Relaxed structures: MgZn2O3

In MgZn2O3, one Zn atom in 16 (site 2 of 2) was replaced by Mn, Ga or Ag. All runs used one cell of 48 atoms, in which the atoms and the lattice relaxed.

Mn substituting for Zn (site 2 of 2) in MgZn2O3 (P-3m1), 1 in 16, spin-polarized, relaxed in r2SCAN:
{"group": "P3m1", "cell": {"a": 6.017, "c": 14.741}, "sites": [["Mg", "1a", 0, 0, 0.0823], ["Mg", "1c", "2/3", "1/3", 0.9184], ["Mg", "3d", 0, 0.5, 0.0823], ["Mg", "3d", 0.1667, 0.3334, 0.9181], ["Mn", "1a", 0, 0, 0.584], ["O", "1a", 0, 0, 0.3316], ["O", "1a", 0, 0, 0.8375], ["O", "1b", "1/3", "2/3", 0.0002], ["O", "1b", "1/3", "2/3", 0.5003], ["O", "1c", "2/3", "1/3", 0.1626], ["O", "1c", "2/3", "1/3", 0.6678], ["O", "3d", 0.0011, 0.5005, 0.3309], ["O", "3d", 0.1665, 0.3331, 0.1625], ["O", "3d", 0.1689, 0.3377, 0.6699], ["O", "3d", 0.3332, 0.1666, 0.0003], ["O", "3d", 0.3378, 0.1689, 0.4982], ["O", "3d", 0.5005, 0.0011, 0.8381], ["Zn", "1b", "1/3", "2/3", 0.2472], ["Zn", "1b", "1/3", "2/3", 0.7529], ["Zn", "1c", "2/3", "1/3", 0.4151], ["Zn", "3d", 0.1671, 0.3342, 0.4149], ["Zn", "3d", 0.3333, 0.1667, 0.2475], ["Zn", "3d", 0.3342, 0.1671, 0.7532], ["Zn", "3d", 0.5, 0, 0.584]]}

Mn substituting for Zn (site 2 of 2) in MgZn2O3 (P-3m1), 1 in 16, spin-polarized, relaxed in PBEsol:
{"group": "P3m1", "cell": {"a": 6.02, "c": 14.734}, "sites": [["Mg", "1a", 0, 0, 0.0826], ["Mg", "1c", "2/3", "1/3", 0.9181], ["Mg", "3d", 0, 0.5, 0.0826], ["Mg", "3d", 0.1667, 0.3334, 0.9178], ["Mn", "1a", 0, 0, 0.5839], ["O", "1a", 0, 0, 0.3319], ["O", "1a", 0, 0, 0.8371], ["O", "1b", "1/3", "2/3", 0.0001], ["O", "1b", "1/3", "2/3", 0.5003], ["O", "1c", "2/3", "1/3", 0.163], ["O", "1c", "2/3", "1/3", 0.6678], ["O", "3d", 0.0007, 0.5004, 0.3313], ["O", "3d", 0.1666, 0.3331, 0.1629], ["O", "3d", 0.1679, 0.3358, 0.6692], ["O", "3d", 0.3332, 0.1666, 0.0002], ["O", "3d", 0.3359, 0.1679, 0.4989], ["O", "3d", 0.5004, 0.0008, 0.8375], ["Zn", "1b", "1/3", "2/3", 0.2474], ["Zn", "1b", "1/3", "2/3", 0.7525], ["Zn", "1c", "2/3", "1/3", 0.4154], ["Zn", "3d", 0, 0.5, 0.5839], ["Zn", "3d", 0.1671, 0.3342, 0.415], ["Zn", "3d", "1/3", "1/6", 0.2477], ["Zn", "3d", 0.3343, 0.1671, 0.7529]]}

Mn substituting for Zn (site 2 of 2) in MgZn2O3 (P-3m1), 1 in 16, spin-polarized, relaxed in r2SCAN+rVV10:
{"group": "P3m1", "cell": {"a": 6.001, "c": 14.7}, "sites": [["Mg", "1a", 0, 0, 0.0823], ["Mg", "1c", "2/3", "1/3", 0.9184], ["Mg", "3d", 0, 0.5, 0.0824], ["Mg", "3d", 0.1667, 0.3334, 0.9181], ["Mn", "1a", 0, 0, 0.584], ["O", "1a", 0, 0, 0.3317], ["O", "1a", 0, 0, 0.8375], ["O", "1b", "1/3", "2/3", 0.0002], ["O", "1b", "1/3", "2/3", 0.5003], ["O", "1c", "2/3", "1/3", 0.1627], ["O", "1c", "2/3", "1/3", 0.6678], ["O", "3d", 0.0011, 0.5005, 0.331], ["O", "3d", 0.1665, 0.3331, 0.1626], ["O", "3d", 0.1689, 0.3378, 0.6699], ["O", "3d", 0.3332, 0.1666, 0.0003], ["O", "3d", 0.3378, 0.1689, 0.4982], ["O", "3d", 0.5005, 0.001, 0.838], ["Zn", "1b", "1/3", "2/3", 0.2472], ["Zn", "1b", "1/3", "2/3", 0.7529], ["Zn", "1c", "2/3", "1/3", 0.415], ["Zn", "3d", 0.1671, 0.3342, 0.415], ["Zn", "3d", 0.3333, 0.1667, 0.2475], ["Zn", "3d", 0.3342, 0.1671, 0.7531], ["Zn", "3d", 0.5, 0, 0.584]]}

Mn substituting for Zn (site 2 of 2) in MgZn2O3 (P-3m1), 1 in 16, spin-polarized, relaxed in HSE06:
{"group": "P3m1", "cell": {"a": 6.022, "c": 14.756}, "sites": [["Mg", "1a", 0, 0, 0.0821], ["Mg", "1c", "2/3", "1/3", 0.9186], ["Mg", "3d", 0, 0.5, 0.0821], ["Mg", "3d", 0.1667, 0.3334, 0.9183], ["Mn", "1a", 0, 0, 0.5841], ["O", "1a", 0, 0, 0.3315], ["O", "1a", 0, 0, 0.8378], ["O", "1b", "1/3", "2/3", 0.0002], ["O", "1b", "1/3", "2/3", 0.5003], ["O", "1c", "2/3", "1/3", 0.1624], ["O", "1c", "2/3", "1/3", 0.668], ["O", "3d", 0.001, 0.5005, 0.3308], ["O", "3d", 0.1666, 0.3331, 0.1623], ["O", "3d", 0.1688, 0.3377, 0.67], ["O", "3d", 0.3332, 0.1666, 0.0003], ["O", "3d", 0.3377, 0.1689, 0.4982], ["O", "3d", 0.5005, 0.001, 0.8383], ["Zn", "1b", "1/3", "2/3", 0.2469], ["Zn", "1b", "1/3", "2/3", 0.7531], ["Zn", "1c", "2/3", "1/3", 0.4152], ["Zn", "3d", 0.1671, 0.3342, 0.4148], ["Zn", "3d", 0.3334, 0.1667, 0.2472], ["Zn", "3d", 0.3342, 0.1671, 0.7535], ["Zn", "3d", 0.5, 0, 0.5841]]}

Ga substituting for Zn (site 2 of 2) in MgZn2O3 (P-3m1), 1 in 16, relaxed in r2SCAN:
{"group": "P3m1", "cell": {"a": 6.026, "c": 14.761}, "sites": [["Ga", "1a", 0, 0, 0.5841], ["Mg", "1a", 0, 0, 0.0822], ["Mg", "1c", "2/3", "1/3", 0.9184], ["Mg", "3d", 0.1665, 0.333, 0.9183], ["Mg", "3d", 0.5, 0, 0.0822], ["O", "1a", 0, 0, 0.3317], ["O", "1a", 0, 0, 0.8376], ["O", "1b", "1/3", "2/3", 0.5003], ["O", "1b", "1/3", "2/3", 0.9997], ["O", "1c", "2/3", "1/3", 0.1621], ["O", "1c", "2/3", "1/3", 0.6692], ["O", "3d", 0.0016, 0.5008, 0.8371], ["O", "3d", 0.1602, 0.3205, 0.6654], ["O", "3d", 0.1668, 0.3336, 0.162], ["O", "3d", 0.3191, 0.1596, 0.5047], ["O", "3d", 0.3336, 0.1668, 0.9997], ["O", "3d", 0.5008, 0.0017, 0.3324], ["Zn", "1b", "1/3", "2/3", 0.2468], ["Zn", "1b", "1/3", "2/3", 0.7535], ["Zn", "1c", "2/3", "1/3", 0.4134], ["Zn", "3d", 0.1677, 0.3355, 0.4141], ["Zn", "3d", 0.3327, 0.1664, 0.247], ["Zn", "3d", 0.3355, 0.1677, 0.7535], ["Zn", "3d", 0.5, 0.0001, 0.5838]]}

Ga substituting for Zn (site 2 of 2) in MgZn2O3 (P-3m1), 1 in 16, relaxed in PBEsol:
{"group": "P3m1", "cell": {"a": 6.03, "c": 14.754}, "sites": [["Ga", "1a", 0, 0, 0.584], ["Mg", "1a", 0, 0, 0.0825], ["Mg", "1c", "2/3", "1/3", 0.9182], ["Mg", "3d", 0.1665, 0.333, 0.918], ["Mg", "3d", 0.5, 0, 0.0825], ["O", "1a", 0, 0, 0.3319], ["O", "1a", 0, 0, 0.8372], ["O", "1b", "1/3", "2/3", 0.5004], ["O", "1b", "1/3", "2/3", 0.9998], ["O", "1c", "2/3", "1/3", 0.1626], ["O", "1c", "2/3", "1/3", 0.6689], ["O", "3d", 0.0016, 0.5008, 0.8367], ["O", "3d", 0.1606, 0.3211, 0.6654], ["O", "3d", 0.1668, 0.3336, 0.1625], ["O", "3d", 0.3198, 0.1599, 0.5044], ["O", "3d", 0.3336, 0.1668, 0.9997], ["O", "3d", 0.5008, 0.0017, 0.3326], ["Zn", "1b", "1/3", "2/3", 0.247], ["Zn", "1b", "1/3", "2/3", 0.7532], ["Zn", "1c", "2/3", "1/3", 0.4136], ["Zn", "3d", 0.1678, 0.3355, 0.4141], ["Zn", "3d", 0.3327, 0.1664, 0.2473], ["Zn", "3d", 0.3355, 0.1678, 0.7533], ["Zn", "3d", 0.5, 0.0001, 0.5837]]}

Ga substituting for Zn (site 2 of 2) in MgZn2O3 (P-3m1), 1 in 16, relaxed in r2SCAN+rVV10:
{"group": "P3m1", "cell": {"a": 6.01, "c": 14.72}, "sites": [["Ga", "1a", 0, 0, 0.5841], ["Mg", "1a", 0, 0, 0.0823], ["Mg", "1c", "2/3", "1/3", 0.9184], ["Mg", "3d", 0.1665, 0.333, 0.9183], ["Mg", "3d", 0.5, 0, 0.0823], ["O", "1a", 0, 0, 0.3317], ["O", "1a", 0, 0, 0.8376], ["O", "1b", "1/3", "2/3", 0.5004], ["O", "1b", "1/3", "2/3", 0.9997], ["O", "1c", "2/3", "1/3", 0.1621], ["O", "1c", "2/3", "1/3", 0.6691], ["O", "3d", 0.0016, 0.5008, 0.8371], ["O", "3d", 0.1603, 0.3207, 0.6654], ["O", "3d", 0.1668, 0.3335, 0.1621], ["O", "3d", 0.3194, 0.1597, 0.5045], ["O", "3d", 0.3336, 0.1668, 0.9997], ["O", "3d", 0.5008, 0.0017, 0.3324], ["Zn", "1b", "1/3", "2/3", 0.2469], ["Zn", "1b", "1/3", "2/3", 0.7532], ["Zn", "1c", "2/3", "1/3", 0.4138], ["Zn", "3d", 0.1677, 0.3355, 0.4141], ["Zn", "3d", 0.3328, 0.1664, 0.2471], ["Zn", "3d", 0.3355, 0.1677, 0.7535], ["Zn", "3d", 0.5, 0, 0.5838]]}

Ga substituting for Zn (site 2 of 2) in MgZn2O3 (P-3m1), 1 in 16, relaxed in HSE06:
{"group": "P3m1", "cell": {"a": 6.032, "c": 14.778}, "sites": [["Ga", "1a", 0, 0, 0.5843], ["Mg", "1a", 0, 0, 0.082], ["Mg", "1c", "2/3", "1/3", 0.9186], ["Mg", "3d", 0.1664, 0.3329, 0.9185], ["Mg", "3d", 0.5, 0, 0.082], ["O", "1a", 0, 0, 0.3315], ["O", "1a", 0, 0, 0.8379], ["O", "1b", "1/3", "2/3", 0.5003], ["O", "1b", "1/3", "2/3", 0.9997], ["O", "1c", "2/3", "1/3", 0.1619], ["O", "1c", "2/3", "1/3", 0.6694], ["O", "3d", 0.0017, 0.5008, 0.8373], ["O", "3d", 0.1599, 0.3198, 0.6654], ["O", "3d", 0.1668, 0.3335, 0.1618], ["O", "3d", 0.3185, 0.1592, 0.505], ["O", "3d", 0.3336, 0.1668, 0.9996], ["O", "3d", 0.5008, 0.0016, 0.3323], ["Zn", "1b", "1/3", "2/3", 0.2465], ["Zn", "1b", "1/3", "2/3", 0.7541], ["Zn", "1c", "2/3", "1/3", 0.4129], ["Zn", "3d", 0.1677, 0.3354, 0.4142], ["Zn", "3d", 0.3326, 0.1663, 0.2468], ["Zn", "3d", 0.3353, 0.1677, 0.7537], ["Zn", "3d", 0.5, 0, 0.5839]]}

Ag substituting for Zn (site 2 of 2) in MgZn2O3 (P-3m1), 1 in 16, spin-polarized, relaxed in r2SCAN:
{"group": "P3m1", "cell": {"a": 6.028, "c": 14.796}, "sites": [["Ag", "1a", 0, 0, 0.5839], ["Mg", "1a", 0, 0, 0.0823], ["Mg", "1c", "2/3", "1/3", 0.9192], ["Mg", "3d", 0.1664, 0.3327, 0.9189], ["Mg", "3d", 0.5, 0, 0.0824], ["O", "1a", 0, 0, 0.331], ["O", "1a", 0, 0, 0.8382], ["O", "1b", "1/3", "2/3", 0.0005], ["O", "1b", "1/3", "2/3", 0.5012], ["O", "1c", "2/3", "1/3", 0.1625], ["O", "1c", "2/3", "1/3", 0.6669], ["O", "3d", 0.0025, 0.5012, 0.3295], ["O", "3d", 0.1665, 0.3329, 0.1622], ["O", "3d", 0.1748, 0.3496, 0.6743], ["O", "3d", 0.333, 0.1665, 0.0008], ["O", "3d", 0.3498, 0.1749, 0.4936], ["O", "3d", 0.501, 0.0021, 0.8394], ["Zn", "1b", "1/3", "2/3", 0.2465], ["Zn", "1b", "1/3", "2/3", 0.7569], ["Zn", "1c", "2/3", "1/3", 0.4109], ["Zn", "3d", 0.167, 0.3341, 0.4144], ["Zn", "3d", 0.3324, 0.1662, 0.2467], ["Zn", "3d", 0.3341, 0.167, 0.7537], ["Zn", "3d", 0.5, 0, 0.584]]}

Ag substituting for Zn (site 2 of 2) in MgZn2O3 (P-3m1), 1 in 16, spin-polarized, relaxed in PBEsol:
{"group": "P3m1", "cell": {"a": 6.03, "c": 14.787}, "sites": [["Ag", "1a", 0, 0, 0.5839], ["Mg", "1a", 0, 0, 0.0826], ["Mg", "1c", "2/3", "1/3", 0.9189], ["Mg", "3d", 0.1663, 0.3327, 0.9185], ["Mg", "3d", 0.5, 0, 0.0827], ["O", "1a", 0, 0, 0.3312], ["O", "1a", 0, 0, 0.8377], ["O", "1b", "1/3", "2/3", 0.0005], ["O", "1b", "1/3", "2/3", 0.5012], ["O", "1c", "2/3", "1/3", 0.163], ["O", "1c", "2/3", "1/3", 0.6668], ["O", "3d", 0.0026, 0.5013, 0.3297], ["O", "3d", 0.1665, 0.3329, 0.1626], ["O", "3d", 0.1748, 0.3495, 0.674], ["O", "3d", 0.333, 0.1665, 0.0007], ["O", "3d", 0.3498, 0.1749, 0.4937], ["O", "3d", 0.501, 0.0021, 0.839], ["Zn", "1b", "1/3", "2/3", 0.2467], ["Zn", "1b", "1/3", "2/3", 0.7568], ["Zn", "1c", "2/3", "1/3", 0.4108], ["Zn", "3d", 0.167, 0.3341, 0.4147], ["Zn", "3d", 0.3323, 0.1662, 0.247], ["Zn", "3d", 0.334, 0.167, 0.7533], ["Zn", "3d", 0.5, 0, 0.584]]}

Ag substituting for Zn (site 2 of 2) in MgZn2O3 (P-3m1), 1 in 16, spin-polarized, relaxed in r2SCAN+rVV10:
{"group": "P3m1", "cell": {"a": 6.011, "c": 14.755}, "sites": [["Ag", "1a", 0, 0, 0.5839], ["Mg", "1a", 0, 0, 0.0824], ["Mg", "1c", "2/3", "1/3", 0.9191], ["Mg", "3d", 0.1663, 0.3327, 0.9188], ["Mg", "3d", 0.5, 0, 0.0824], ["O", "1a", 0, 0, 0.3312], ["O", "1a", 0, 0, 0.8381], ["O", "1b", "1/3", "2/3", 0.0005], ["O", "1b", "1/3", "2/3", 0.5012], ["O", "1c", "2/3", "1/3", 0.1626], ["O", "1c", "2/3", "1/3", 0.6669], ["O", "3d", 0.0025, 0.5013, 0.3296], ["O", "3d", 0.1665, 0.3329, 0.1623], ["O", "3d", 0.1748, 0.3497, 0.6742], ["O", "3d", 0.333, 0.1665, 0.0007], ["O", "3d", 0.3499, 0.175, 0.4937], ["O", "3d", 0.501, 0.0021, 0.8394], ["Zn", "1b", "1/3", "2/3", 0.2465], ["Zn", "1b", "1/3", "2/3", 0.757], ["Zn", "1c", "2/3", "1/3", 0.4108], ["Zn", "3d", 0.1671, 0.3342, 0.4145], ["Zn", "3d", 0.3324, 0.1662, 0.2468], ["Zn", "3d", 0.3342, 0.1671, 0.7535], ["Zn", "3d", 0.5, 0, 0.584]]}
